Relaxed structures: Y2CuO4

In Y2CuO4, every Y atom was replaced by In, La or Gd. Each began in the structure of Y2CuO4, and the atoms and the lattice relaxed within its symmetry.

In2CuO4 (I4/mmm), held on the lattice of Y2CuO4, relaxed in PBEsol (VASP):
{"group": "I4/mmm", "cell": {"a": 3.825, "c": 11.553}, "sites": [["Cu", "2a", 0, 0, 0], ["In", "4e", 0, 0, 0.3456], ["O", "4c", 0, 0.5, 0], ["O", "4d", 0, 0.5, 0.25]]}
